Relaxed structures from a DFT study of interstitial Mn in TiO2 (I41/amd)

They can include metastable forms and reference structures, such as a clean host or a free molecule. Learned potentials proposed many of the starting structures, and made any amorphous part.

A periodic cell (MnO96Ti48, charge +5, atomic moments summing to 2 μB), relaxed in r2SCAN:
145
Lattice="0 -7.5551 9.58 0 7.5551 9.58 -11.3326 -7.5551 0" pbc="T T T"
O -3.733 -2.833 0.864
Ti -11.147 -8.358 1.189
Ti -7.634 -4.728 1.168
O -1.889 -1.217 1.403
O -5.72 -4.718 1.575
O -3.74 -4.78 3.114
O -3.738 -0.883 3.114
O -0.037 -0.885 3.114
O -7.561 -4.704 3.181
Ti -9.413 -8.494 3.605
Ti -9.455 -4.734 3.595
Ti -5.697 -4.726 3.608
Ti -1.889 -0.932 3.676
O -9.439 -6.609 3.986
O -5.668 -6.612 3.987
O -5.598 -2.832 3.961
O -1.888 -2.832 3.96
O -1.886 0.948 3.971
O -9.448 -8.499 5.552
O -9.497 -4.714 5.584
O -5.664 -4.721 5.553
O -1.888 -4.728 5.554
O -5.665 -0.944 5.554
O -1.89 -0.936 5.554
O -1.89 2.833 5.564
Ti -9.474 -10.388 5.937
Ti -9.366 -2.832 5.935
Ti -5.634 -2.833 5.938
Ti -9.432 -6.602 5.977
Ti -5.677 -6.619 5.979
Ti -1.887 -2.832 5.968
Ti -1.888 0.99 6
O -7.54 -2.833 6.345
O -7.556 -6.612 6.367
O -3.773 -6.583 6.383
O -3.762 -2.832 6.358
O -0.016 -2.833 6.359
O -3.773 0.92 6.383
O -0.005 0.918 6.382
O -0.115 4.721 6.514
O -9.473 -10.387 7.927
O -5.637 -2.834 7.926
O -1.888 -2.833 7.942
O -1.889 -6.688 7.963
O -9.442 -6.605 7.958
O -5.668 -6.615 7.959
O -9.356 -2.831 7.961
O -5.668 0.951 7.958
O -1.887 1.023 7.962
Ti -11.324 -6.624 8.336
Ti -3.787 -6.594 8.335
Ti -11.108 -2.835 8.343
Ti -3.761 -2.829 8.346
Ti -0.017 -2.836 8.348
Ti -3.784 0.937 8.334
Ti -7.658 -10.388 8.389
Ti -7.556 -6.61 8.369
Ti -7.453 -2.832 8.387
Ti -7.556 0.945 8.369
O -1.889 4.723 8.642
O -7.588 -8.501 8.774
O -3.878 -8.51 8.805
O -11.233 -4.709 8.805
O -7.521 -4.72 8.772
O -3.772 -4.725 8.767
O -0.005 -4.726 8.769
O -11.234 -0.955 8.805
O -7.519 -0.946 8.773
O -3.771 -0.939 8.767
O -0.005 -0.94 8.768
O -3.874 2.845 8.805
O -11.318 -10.388 10.338
O -3.79 -2.832 10.337
Mn -1.89 4.722 10.332
O -7.612 -10.388 10.353
O -7.554 -6.611 10.353
O -3.706 -6.587 10.371
O -0.074 -6.587 10.371
O -7.498 -2.833 10.352
O -7.555 0.944 10.353
O -3.704 0.921 10.37
O -0.071 0.922 10.371
O -0.045 4.722 10.443
Ti -7.635 -8.495 10.747
Ti -7.473 -4.728 10.745
Ti -7.473 -0.94 10.746
Ti -3.963 -8.357 10.768
Ti -11.147 -4.863 10.769
Ti -3.764 -4.684 10.763
Ti -0.011 -4.686 10.764
Ti -3.765 -0.981 10.762
Ti -0.011 -0.981 10.764
Ti -3.962 2.691 10.769
O -1.888 3.107 10.983
O -9.467 -12.305 11.178
O -9.467 -8.471 11.178
O -5.72 -8.504 11.156
O -9.389 -4.718 11.154
O -5.641 -4.749 11.177
O -1.888 -4.682 11.167
O -1.888 -0.983 11.167
O -9.389 -0.949 11.154
O -5.641 -0.916 11.177
O -3.77 -4.708 12.75
O -3.77 -0.957 12.75
O -0.038 2.775 12.694
O -7.561 -8.515 12.761
O -7.547 -4.704 12.759
O -0.005 -4.708 12.751
O -7.547 -0.961 12.759
O -0.006 -0.956 12.75
Ti -1.887 -4.77 13.126
Ti -1.889 -0.894 13.126
Ti -9.458 -8.484 13.175
Ti -5.7 -8.493 13.188
Ti -9.41 -4.726 13.185
Ti -5.652 -4.735 13.175
Ti -5.654 -0.931 13.175
Ti -1.889 2.823 13.257
O -9.509 -2.833 13.539
O -1.887 -2.832 13.548
O -9.446 -10.387 13.582
O -9.441 -6.61 13.565
O -5.667 -6.609 13.565
O -5.662 -2.833 13.582
O -1.888 0.943 13.551
O -9.447 -4.721 15.132
O -1.89 -0.942 15.144
O -9.497 -8.506 15.163
O -5.615 -4.714 15.163
O -5.615 -0.951 15.164
Ti -1.89 -2.833 15.379
Ti -5.745 -2.833 15.515
Ti -9.432 -6.618 15.558
Ti -5.677 -6.602 15.56
Ti -1.888 0.9 15.581
O -7.556 -6.61 15.947
O -7.571 -2.832 15.926
O -0.005 0.97 15.963
O -3.666 -2.832 16.095
O -9.442 -6.616 17.538
O -5.755 -2.834 17.542
Ti -11.325 -6.602 17.915
Ti -4.003 -2.83 17.923
O -7.59 -4.72 18.354

A periodic cell (MnO96Ti48, charge +2, atomic moments summing to 2.9 μB), relaxed in r2SCAN:
145
Lattice="0 -7.5551 9.58 0 7.5551 9.58 -11.3326 -7.5551 0" pbc="T T T"
O -3.773 -2.833 0.867
Ti -11.21 -8.394 1.206
Ti -7.606 -4.723 1.179
O -1.89 -1.085 1.507
O -5.702 -4.722 1.589
O -3.773 -4.779 3.157
O -7.56 -4.715 3.182
O -3.773 -0.886 3.158
O -0.003 -0.888 3.157
Ti -9.421 -8.496 3.608
Ti -9.449 -4.72 3.601
Ti -5.689 -4.724 3.61
Ti -1.891 -0.934 3.596
O -9.433 -6.607 3.994
O -5.673 -6.614 3.995
O -5.631 -2.833 3.978
O -1.888 -2.833 3.955
O -1.887 0.95 3.979
O -1.89 -4.72 5.541
O -1.891 -0.945 5.542
O -9.444 -8.499 5.567
O -9.456 -4.721 5.582
O -5.67 -4.722 5.568
O -5.67 -0.943 5.569
O -1.889 2.828 5.59
Ti -9.451 -10.389 5.971
Ti -9.438 -6.607 5.982
Ti -5.675 -6.616 5.983
Ti -9.415 -2.835 5.979
Ti -5.659 -2.833 5.971
Ti -1.888 -2.833 5.962
Ti -1.89 0.95 5.983
O -7.556 -6.61 6.385
O -3.778 -6.596 6.386
O -7.542 -2.833 6.367
O -3.769 -2.832 6.37
O -0.009 -2.832 6.37
O -3.778 0.933 6.386
O -0.002 0.931 6.386
O -0.013 4.723 6.396
O -9.459 -10.389 7.95
O -5.653 -2.834 7.95
O -1.889 -2.835 7.946
O -9.444 -6.608 7.967
O -5.668 -6.614 7.967
O -1.89 -6.631 7.963
O -9.399 -2.831 7.955
O -5.668 0.947 7.967
O -1.889 0.963 7.962
O -1.889 4.722 8.144
Ti -11.287 -2.834 8.335
Ti -7.578 -10.388 8.375
Ti -7.558 -6.61 8.376
Ti -3.782 -6.602 8.355
Ti -7.535 -2.832 8.375
Ti -3.773 -2.831 8.352
Ti -0.007 -2.835 8.353
Ti -7.558 0.945 8.375
Ti -3.781 0.942 8.354
Ti 0 0.937 8.354
O -7.576 -8.499 8.781
O -3.814 -8.494 8.808
O -11.296 -4.727 8.806
O -7.533 -4.722 8.781
O -3.771 -4.721 8.782
O -0.004 -4.722 8.782
O -11.298 -0.939 8.808
O -7.531 -0.944 8.782
O -3.771 -0.945 8.781
O -0.005 -0.946 8.781
O -3.812 2.828 8.807
Mn -1.89 4.722 10.224
O -7.578 -10.388 10.361
O -7.555 -6.611 10.364
O -3.756 -6.584 10.378
O -0.025 -6.586 10.378
O -7.535 -2.833 10.361
O -3.78 -2.833 10.355
O 0 -2.834 10.355
O -7.557 0.944 10.364
O -3.756 0.918 10.377
O -0.023 0.918 10.376
O -0.007 4.722 10.446
Ti -7.606 -8.5 10.759
Ti -3.899 -8.392 10.784
Ti -11.211 -4.829 10.784
Ti -7.503 -4.722 10.76
Ti -3.766 -4.69 10.776
Ti -0.011 -4.692 10.775
Ti -3.765 -0.976 10.774
Ti -0.01 -0.977 10.775
Ti -7.502 -0.945 10.76
Ti -3.9 2.726 10.786
O -1.888 2.973 11.086
O -9.459 -12.281 11.183
O -9.458 -8.495 11.182
O -5.702 -8.499 11.171
O -9.408 -4.723 11.17
O -5.651 -4.724 11.182
O -1.888 -4.695 11.188
O -1.888 -0.969 11.187
O -9.408 -0.943 11.169
O -5.651 -0.94 11.182
O -0.004 2.778 12.737
O -7.561 -8.507 12.762
O -7.548 -4.714 12.762
O -3.773 -4.709 12.765
O -0.003 -4.71 12.766
O -7.548 -0.953 12.762
O -3.772 -0.958 12.765
O -0.004 -0.958 12.765
Ti -9.449 -8.501 13.181
Ti -5.689 -8.495 13.19
Ti -9.421 -4.725 13.188
Ti -5.661 -4.72 13.182
Ti -1.888 -4.731 13.173
Ti -5.66 -0.946 13.181
Ti -1.889 -0.934 13.172
Ti -1.887 2.824 13.175
O -9.44 -10.389 13.577
O -9.435 -6.614 13.573
O -5.673 -6.607 13.574
O -9.475 -2.833 13.558
O -5.667 -2.833 13.578
O -1.886 -2.833 13.616
O -1.887 0.939 13.559
O -9.445 -4.723 15.147
O -9.456 -8.5 15.161
O -5.659 -4.721 15.162
O -5.658 -0.945 15.163
O -1.891 -0.938 15.17
Ti -1.888 -2.833 15.533
Ti -9.439 -6.617 15.562
Ti -5.675 -6.605 15.563
Ti -5.694 -2.832 15.56
Ti -1.89 0.938 15.564
O -7.57 -2.832 15.947
O -7.557 -6.61 15.965
O -3.766 -2.833 15.976
O -0.003 0.957 15.966
O -9.445 -6.615 17.547
O -5.712 -2.836 17.536
Ti -3.825 -2.831 17.915
Ti -0.001 0.947 17.935
O -7.578 -4.723 18.361

A periodic cell (MnO96Ti48, charge +4, atomic moments summing to 2.9 μB), relaxed in r2SCAN:
145
Lattice="0 -7.5551 9.58 0 7.5551 9.58 -11.3326 -7.5551 0" pbc="T T T"
O -3.735 -2.832 0.913
Ti -11.18 -8.345 1.187
Ti -7.618 -4.724 1.163
O -1.89 -1.076 1.419
O -5.713 -4.724 1.578
O -3.761 -4.794 3.128
O -3.76 -0.868 3.128
O -0.019 -0.871 3.127
O -7.564 -4.7 3.175
Ti -9.42 -8.493 3.595
Ti -9.452 -4.723 3.589
Ti -5.693 -4.726 3.597
Ti -1.891 -0.923 3.614
O -1.891 -2.832 3.882
O -9.431 -6.602 3.981
O -5.68 -6.617 3.982
O -5.612 -2.832 3.957
O -1.887 0.951 3.955
O -9.438 -8.5 5.549
O -1.89 -4.718 5.516
O -1.891 -0.946 5.516
O -1.893 2.828 5.549
O -9.509 -4.713 5.582
O -5.678 -4.719 5.55
O -5.678 -0.945 5.551
Ti -9.458 -10.388 5.935
Ti -5.651 -2.833 5.936
Ti -1.888 -2.832 5.935
Ti -9.435 -6.604 5.967
Ti -5.679 -6.616 5.969
Ti -9.399 -2.832 5.963
Ti -1.89 0.975 5.979
O -7.563 -2.833 6.346
O -3.77 -2.832 6.334
O -0.009 -2.832 6.334
O -7.557 -6.611 6.361
O -3.773 -6.574 6.371
O -3.774 0.909 6.371
O -0.008 0.91 6.37
O -0.134 4.722 6.523
O -9.46 -10.386 7.919
O -1.891 -6.686 7.95
O -9.443 -6.611 7.947
O -5.671 -6.606 7.948
O -5.652 -2.831 7.92
O -1.889 -2.832 7.9
O -5.671 0.943 7.948
O -1.89 1.024 7.949
O -9.398 -2.83 7.967
Ti -11.327 -6.623 8.327
Ti -3.788 -6.593 8.328
Ti -3.768 -2.83 8.318
Ti -0.011 -2.833 8.317
Ti -3.787 0.934 8.327
Ti -7.621 -10.387 8.375
Ti -7.558 -6.609 8.361
Ti -11.192 -2.832 8.373
Ti -7.492 -2.831 8.375
Ti -7.558 0.946 8.361
O -3.768 -4.719 8.749
O -0.012 -4.72 8.749
O -3.767 -0.944 8.748
O -0.013 -0.944 8.748
O -1.89 4.723 8.675
O -7.58 -8.5 8.766
O -3.889 -8.5 8.812
O -11.225 -4.718 8.812
O -7.533 -4.719 8.766
O -11.226 -0.944 8.812
O -7.532 -0.945 8.766
O -3.887 2.836 8.812
O -11.327 -10.387 10.316
O -7.584 -10.387 10.343
O -7.555 -6.609 10.347
O -7.528 -2.832 10.343
O -3.784 -2.832 10.316
O -7.556 0.945 10.347
O -3.751 -6.566 10.358
O -0.032 -6.566 10.357
O -3.751 0.902 10.357
O -0.03 0.902 10.356
Mn -1.889 4.722 10.467
O -0.044 4.723 10.492
Ti -7.618 -8.496 10.742
Ti -7.491 -4.724 10.742
Ti -7.492 -0.942 10.743
Ti -3.932 -8.345 10.767
Ti -11.179 -4.874 10.767
Ti -3.772 -4.675 10.754
Ti -0.005 -4.676 10.753
Ti -3.772 -0.988 10.753
Ti -0.006 -0.988 10.753
Ti -3.932 2.681 10.767
O -1.89 2.966 10.999
O -9.46 -12.277 11.17
O -9.46 -8.497 11.17
O -5.713 -8.496 11.158
O -9.398 -4.726 11.157
O -5.65 -4.721 11.171
O -1.889 -4.69 11.152
O -1.889 -0.973 11.152
O -9.399 -0.939 11.157
O -5.651 -0.944 11.17
O -3.773 -4.707 12.737
O -0.005 -4.706 12.737
O -3.773 -0.956 12.736
O -0.005 -0.956 12.736
O -0.019 2.763 12.707
O -7.565 -8.518 12.756
O -7.546 -4.699 12.755
O -7.546 -0.964 12.755
Ti -1.888 -4.768 13.114
Ti -1.89 -0.895 13.114
Ti -9.455 -8.494 13.169
Ti -5.696 -8.492 13.177
Ti -9.417 -4.726 13.175
Ti -5.657 -4.724 13.17
Ti -5.659 -0.94 13.169
Ti -1.89 2.815 13.194
O -9.498 -2.832 13.536
O -1.889 -2.832 13.539
O -1.889 0.94 13.535
O -9.459 -10.387 13.588
O -9.431 -6.616 13.56
O -5.681 -6.602 13.562
O -5.65 -2.832 13.589
O -9.436 -4.72 15.129
O -1.891 -0.936 15.129
O -9.509 -8.507 15.162
O -5.606 -4.713 15.163
O -5.606 -0.952 15.163
Ti -1.891 -2.832 15.377
Ti -9.435 -6.615 15.547
Ti -5.678 -6.604 15.549
Ti -5.713 -2.833 15.544
Ti -1.89 0.916 15.56
O -7.557 -6.61 15.941
O -7.55 -2.832 15.926
O -0.008 0.98 15.951
O -3.648 -2.831 16.105
O -9.443 -6.607 17.527
O -5.715 -2.833 17.548
Ti -11.327 -6.598 17.907
Ti -3.922 -2.83 17.955
O -7.581 -4.72 18.346

A periodic cell (MnO96Ti48, charge +6, atomic moments summing to 2.8 μB), relaxed in r2SCAN:
145
Lattice="0 -7.5551 9.58 0 7.5551 9.58 -11.3326 -7.5551 0" pbc="T T T"
O -3.737 -2.847 0.858
Ti -11.152 -8.359 1.193
Ti -7.637 -4.719 1.191
O -1.894 -1.225 1.407
O -5.723 -4.768 1.58
O -3.741 -4.768 3.121
O -3.74 -0.882 3.118
O -0.04 -0.876 3.122
O -7.562 -4.69 3.186
Ti -9.424 -8.496 3.608
Ti -9.465 -4.726 3.602
Ti -5.697 -4.732 3.613
Ti -5.695 -0.964 3.602
Ti -1.893 -0.936 3.682
O -9.43 -6.607 3.985
O -5.669 -6.611 3.989
O -5.599 -2.833 3.96
O -1.883 -2.83 3.965
O -1.895 0.95 3.985
O -9.445 -8.499 5.553
O -9.491 -4.71 5.589
O -5.659 -4.722 5.554
O -1.879 -4.726 5.557
O -5.656 -0.946 5.564
O -1.899 -0.932 5.561
O -1.895 2.833 5.574
Ti -9.469 -10.388 5.946
Ti -9.361 -2.828 5.943
Ti -5.627 -2.838 5.944
Ti -9.422 -6.6 5.966
Ti -5.67 -6.617 5.984
Ti -1.882 -2.829 5.974
Ti -1.879 0.993 5.989
O -7.534 -2.84 6.35
O -7.548 -6.61 6.37
O -3.769 -6.582 6.388
O -3.757 -2.84 6.361
O -0.01 -2.83 6.367
O -3.791 0.929 6.43
O -0.001 0.92 6.383
O -0.104 4.721 6.52
O -9.463 -10.411 7.939
O -5.63 -2.854 7.928
O -1.893 -6.688 7.963
O -9.426 -6.603 7.955
O -5.664 -6.612 7.964
O -9.345 -2.786 7.973
O -1.887 -2.803 7.951
O -1.856 1.028 7.975
O -5.662 0.948 8.113
Ti -11.275 -6.625 8.342
Ti -3.786 -6.594 8.339
Ti -0.028 -6.599 8.346
Ti -11.101 -2.83 8.349
Ti -3.757 -2.837 8.349
Ti -7.65 -10.375 8.392
Ti -7.541 -6.606 8.372
Ti -7.443 -2.835 8.385
Ti -0.012 -2.833 8.355
Ti -3.671 0.932 8.374
Ti -7.652 0.953 8.413
O -1.89 4.698 8.64
O -11.313 -8.493 8.771
O -7.586 -8.497 8.78
O -3.868 -8.509 8.809
O -11.205 -4.706 8.809
O -7.519 -4.714 8.775
O -3.76 -4.722 8.773
O -0.017 -4.725 8.773
O -11.252 -0.953 8.811
O -7.418 -0.923 8.759
O -3.827 -0.925 8.76
O -3.938 2.825 8.794
O -11.321 -10.385 10.342
O -7.509 -2.818 10.347
O -3.787 -2.822 10.337
Mn -1.89 4.716 10.33
O -7.613 -10.389 10.356
O -7.552 -6.604 10.358
O -3.715 -6.583 10.378
O -0.07 -6.585 10.379
O -7.647 0.945 10.376
O -3.624 0.925 10.394
O -0.065 0.923 10.371
O -0.049 4.722 10.447
Ti -7.478 -4.723 10.749
Ti -7.635 -8.489 10.753
Ti -3.958 -8.355 10.769
Ti -11.146 -4.861 10.772
Ti -3.762 -4.678 10.768
Ti -0.013 -4.682 10.769
Ti -3.766 -0.979 10.786
Ti -0.01 -0.98 10.767
Ti -7.474 -0.938 10.769
Ti -3.965 2.687 10.787
O -1.886 3.104 10.985
O -9.472 -12.277 11.185
O -9.463 -8.473 11.186
O -5.718 -8.509 11.163
O -9.388 -4.711 11.163
O -5.643 -4.73 11.182
O -1.891 -4.678 11.175
O -9.396 -0.971 11.156
O -1.883 -0.994 11.172
O -5.641 -0.874 11.178
O -0.035 2.771 12.701
O -7.555 -8.512 12.767
O -7.545 -4.702 12.763
O -3.774 -4.707 12.756
O -0.009 -4.716 12.76
O -7.547 -0.967 12.759
O -3.771 -0.967 12.752
O -0.001 -0.943 12.758
Ti -1.891 -4.764 13.132
Ti -1.878 -0.897 13.131
Ti -9.453 -8.485 13.179
Ti -9.412 -4.72 13.189
Ti -5.654 -4.706 13.169
Ti -5.654 -0.922 13.18
Ti -1.882 2.826 13.262
O -9.512 -2.833 13.547
O -9.453 -10.381 13.59
O -9.43 -6.608 13.577
O -5.67 -6.606 13.583
O -5.665 -2.829 13.583
O -1.88 -2.833 13.555
O -1.899 0.944 13.553
O -9.43 -4.721 15.141
O -1.882 -0.942 15.147
O -9.473 -8.499 15.171
O -5.612 -4.71 15.178
O -5.608 -0.948 15.163
Ti -1.882 -2.829 15.388
Ti -5.671 -6.602 15.492
Ti -5.74 -2.826 15.521
Ti -9.424 -6.614 15.552
Ti -1.882 0.902 15.573
O -7.565 -2.823 15.93
O -11.331 -6.585 15.966
O -7.525 -6.603 15.995
O -3.662 -2.829 16.099
O -5.75 -2.809 17.542
O -9.461 -6.617 17.552
Ti -4.002 -2.824 17.924
O -7.514 -4.724 18.354

A periodic cell (MnO48Ti24, charge +4, atomic moments summing to 2.9 μB), relaxed in r2SCAN:
73
Lattice="0 0 9.58 -7.5551 7.5551 0 -9.4438 -1.8888 4.79" pbc="T T T"
Ti -3.721 2.804 1.128
Ti -7.544 6.612 1.181
O -5.631 2.812 1.598
O -9.41 6.677 1.616
O -3.749 2.732 3.244
O -7.577 2.989 3.184
O -7.511 6.443 3.174
O -11.312 6.666 3.184
Ti -5.652 -0.989 3.532
Ti -5.804 2.715 3.48
Ti -9.452 2.82 3.631
Ti -9.398 6.568 3.57
O -9.344 0.943 3.98
O -5.78 0.93 3.968
O -1.698 0.927 3.99
O -13.176 4.711 3.972
O -9.504 4.717 3.988
O -5.291 4.673 4.042
O -5.656 -0.951 5.543
O -13.225 2.824 5.549
O -5.291 2.861 5.507
O -9.383 -0.944 5.568
O -9.506 2.819 5.552
O -9.397 6.6 5.589
Ti -9.321 0.928 5.924
Ti -5.589 0.868 5.958
Ti -1.858 0.882 5.979
Ti -13.24 4.728 5.971
Ti -9.525 4.703 5.965
Ti -5.833 4.839 6.065
O -3.738 0.847 6.379
O -11.295 0.898 6.379
O -7.481 1.052 6.354
O -7.605 4.615 6.361
O -15.101 4.712 6.371
O -11.349 4.733 6.395
O -5.606 0.918 7.937
O -5.662 4.762 7.946
O -1.853 0.944 7.96
O -9.352 1.04 7.966
O -9.475 4.605 7.975
O -13.219 4.802 7.952
Ti -11.126 0.816 8.26
Ti -3.715 0.921 8.356
Ti -7.432 0.955 8.362
Ti -7.636 4.732 8.406
Ti -15.096 4.779 8.351
Ti -11.367 4.783 8.372
O -7.557 -0.944 8.738
O -11.667 2.789 8.827
O -7.448 2.836 8.774
O -3.739 2.828 8.777
O -11.3 6.603 8.788
O -7.573 6.6 8.76
Mn -13.203 1.877 9.56
O -7.458 0.94 10.339
O -11.671 0.974 10.288
O -15.256 4.729 10.338
O -7.61 4.714 10.348
O -3.774 0.941 10.358
O -11.177 4.724 10.365
Ti -7.51 2.836 10.696
Ti -7.555 -0.913 10.76
Ti -11.158 2.941 10.846
Ti -11.302 6.641 10.803
O -5.643 -1.008 11.147
O -9.385 2.667 11.14
O -13.209 2.92 11.082
O -9.443 -0.787 11.153
O -7.545 -1.026 12.713
O -11.328 2.834 12.73
Ti -9.411 -0.955 13.15
Ti -13.24 2.844 13.2

A periodic cell (MnO48Ti24, charge +5, net moment 2 μB), relaxed in HSE06:
73
Lattice="0 0 9.58 -7.5551 7.5551 0 -9.4438 -1.8888 4.79" pbc="T T T"
Ti -3.7 2.866 1.193
Ti -7.362 6.733 1.16
O -9.444 6.314 1.408
O -5.612 2.833 1.588
O -7.59 2.741 3.095
O -11.297 6.687 3.094
O -7.6 6.673 3.085
O -3.782 2.844 3.173
Ti -5.703 -0.927 3.6
Ti -9.409 2.714 3.632
Ti -5.637 2.805 3.597
Ti -9.485 6.716 3.632
O -9.446 0.9 3.974
O -5.662 0.939 4
O -1.883 0.976 3.976
O -13.129 4.723 4.004
O -9.436 4.717 3.962
O -5.744 4.71 4.002
O -9.426 2.811 5.502
O -13.141 2.851 5.548
O -9.479 6.624 5.504
O -5.612 -0.954 5.56
O -9.507 -0.938 5.577
O -5.737 2.835 5.558
Ti -9.443 4.715 5.764
Ti -13.171 4.744 5.923
Ti -5.713 4.691 5.92
Ti -9.413 0.925 6.004
Ti -5.666 0.94 5.986
Ti -1.921 0.951 6.002
O -15.049 4.723 6.346
O -7.557 0.895 6.387
O -11.311 0.973 6.406
O -3.78 1.005 6.388
O -11.2 4.726 6.533
O -7.694 4.713 6.534
O -5.667 0.931 7.943
O -1.902 0.859 7.947
O -9.432 1 7.947
O -13.298 4.709 7.959
O -5.59 4.725 7.957
Ti -7.546 0.922 8.349
Ti -11.318 0.98 8.342
Ti -3.789 0.96 8.348
Ti -15.206 4.729 8.407
Ti -11.563 4.746 8.371
Ti -7.324 4.689 8.371
O -9.446 4.716 8.691
O -7.573 -0.957 8.796
O -11.429 2.847 8.812
O -7.438 2.827 8.812
O -3.755 2.834 8.793
O -11.449 6.606 8.814
O -7.457 6.587 8.814
O -15.211 4.695 10.339
Mn -9.445 4.718 10.341
O -11.279 0.93 10.364
O -7.612 0.911 10.363
O -3.726 0.971 10.365
O -11.284 4.723 10.433
O -7.605 4.711 10.43
Ti -11.526 2.701 10.738
Ti -7.634 -0.988 10.77
Ti -3.976 -0.796 10.757
Ti -7.362 2.677 10.758
O -9.443 3.122 10.99
O -13.284 2.83 11.134
O -9.469 -0.963 11.197
O -5.725 -0.946 11.167
O -11.288 2.756 12.664
O -7.551 -0.977 12.754
Ti -9.463 -0.992 13.131
Ti -13.126 2.817 13.199

A periodic cell (MnO48Ti24, charge +4, net moment 3 μB), relaxed in HSE06:
73
Lattice="0 0 9.58 -7.5551 7.5551 0 -9.4438 -1.8888 4.79" pbc="T T T"
Ti -3.723 2.881 1.189
Ti -7.387 6.751 1.173
O -9.442 6.471 1.426
O -5.625 2.842 1.596
O -7.575 2.73 3.111
O -11.313 6.697 3.109
O -7.566 6.675 3.1
O -3.781 2.841 3.166
Ti -5.691 -0.935 3.597
Ti -9.425 2.698 3.56
Ti -5.647 2.814 3.594
Ti -9.469 6.733 3.561
O -9.437 4.717 3.883
O -9.461 0.898 3.954
O -5.661 0.939 4.005
O -1.869 0.979 3.954
O -13.138 4.726 4.01
O -5.733 4.708 4.008
O -9.434 2.817 5.46
O -9.471 6.618 5.462
O -5.616 -0.956 5.567
O -9.463 -0.916 5.569
O -5.735 2.838 5.565
O -13.158 2.857 5.552
Ti -9.443 4.715 5.707
Ti -5.667 0.941 5.979
Ti -1.915 0.924 5.988
Ti -9.417 0.952 5.989
Ti -13.169 4.744 5.957
Ti -5.715 4.69 5.955
O -7.558 0.915 6.383
O -11.315 0.977 6.395
O -3.779 0.983 6.384
O -15.043 4.726 6.362
O -11.168 4.726 6.526
O -7.725 4.712 6.526
O -5.667 0.933 7.938
O -1.902 0.855 7.938
O -9.432 1.006 7.939
O -13.245 4.706 7.96
O -5.643 4.729 7.958
Ti -7.545 0.915 8.347
Ti -11.324 0.984 8.334
Ti -3.79 0.966 8.345
Ti -15.156 4.714 8.391
Ti -11.459 4.746 8.386
Ti -7.429 4.687 8.387
O -9.445 4.718 8.718
O -7.554 -0.964 8.789
O -11.43 2.84 8.825
O -7.438 2.82 8.822
O -3.772 2.842 8.786
O -11.447 6.614 8.824
O -7.455 6.594 8.827
O -15.195 4.689 10.343
O -11.321 0.908 10.357
O -7.582 0.893 10.355
O -3.76 0.989 10.357
O -11.283 4.722 10.482
Mn -9.446 4.719 10.485
O -7.607 4.712 10.48
Ti -7.611 -1.003 10.767
Ti -3.941 -0.783 10.758
Ti -11.502 2.683 10.75
Ti -7.396 2.664 10.761
O -9.448 2.965 11.01
O -13.29 2.826 11.149
O -9.465 -0.97 11.187
O -5.712 -0.956 11.174
O -7.551 -0.973 12.747
O -11.324 2.754 12.679
Ti -9.456 -0.997 13.124
Ti -13.178 2.832 13.183

A periodic cell (MnO48Ti24, charge +3, net moment 4 μB), relaxed in HSE06:
73
Lattice="0 0 9.58 -7.5551 7.5551 0 -9.4438 -1.8888 4.79" pbc="T T T"
Ti -3.73 2.875 1.186
Ti -7.417 6.742 1.192
O -9.444 6.516 1.505
O -5.633 2.835 1.6
O -7.563 2.758 3.133
O -11.325 6.668 3.133
O -7.558 6.658 3.127
O -3.777 2.833 3.165
Ti -5.688 -0.94 3.601
Ti -9.434 2.735 3.577
Ti -5.65 2.82 3.6
Ti -9.46 6.697 3.578
O -9.452 0.919 3.976
O -5.661 0.939 4.007
O -1.876 0.958 3.975
O -13.173 4.722 4.001
O -9.437 4.716 3.971
O -5.7 4.711 4
O -9.44 2.822 5.511
O -9.465 6.614 5.512
O -5.649 -0.953 5.564
O -9.452 -0.918 5.571
O -13.196 2.847 5.552
O -5.702 2.834 5.563
Ti -9.441 4.715 5.82
Ti -5.667 0.94 5.978
Ti -1.911 0.916 5.993
Ti -9.422 0.96 5.994
Ti -13.192 4.738 5.96
Ti -5.694 4.696 5.958
O -7.556 0.934 6.391
O -11.321 0.97 6.398
O -3.781 0.963 6.39
O -15.069 4.722 6.37
O -11.257 4.724 6.442
O -7.635 4.717 6.442
O -5.667 0.933 7.945
O -1.897 0.883 7.946
O -9.437 0.98 7.947
O -13.234 4.712 7.944
O -5.654 4.721 7.943
Ti -11.33 0.973 8.346
Ti -11.383 4.736 8.333
O -9.444 4.716 8.332
Ti -7.506 4.697 8.335
Ti -7.547 0.927 8.353
Ti -3.788 0.954 8.351
Ti -15.12 4.715 8.389
O -7.552 -0.956 8.791
O -11.398 2.833 8.82
O -7.473 2.825 8.819
O -3.772 2.833 8.79
O -11.411 6.609 8.821
O -7.487 6.601 8.823
O -15.154 4.699 10.343
O -11.333 0.91 10.359
O -7.571 0.904 10.358
O -3.772 0.977 10.36
O -11.289 4.719 10.438
O -7.603 4.716 10.437
Mn -9.446 4.719 10.473
Ti -7.603 -0.997 10.764
Ti -11.472 2.692 10.769
Ti -7.413 2.683 10.772
Ti -11.478 6.752 10.77
O -9.446 2.922 11.087
O -9.459 -0.965 11.188
O -5.704 -0.949 11.178
O -13.265 2.828 11.158
O -7.556 -0.965 12.746
O -11.331 2.77 12.706
Ti -9.45 -0.985 13.135
Ti -13.214 2.831 13.18
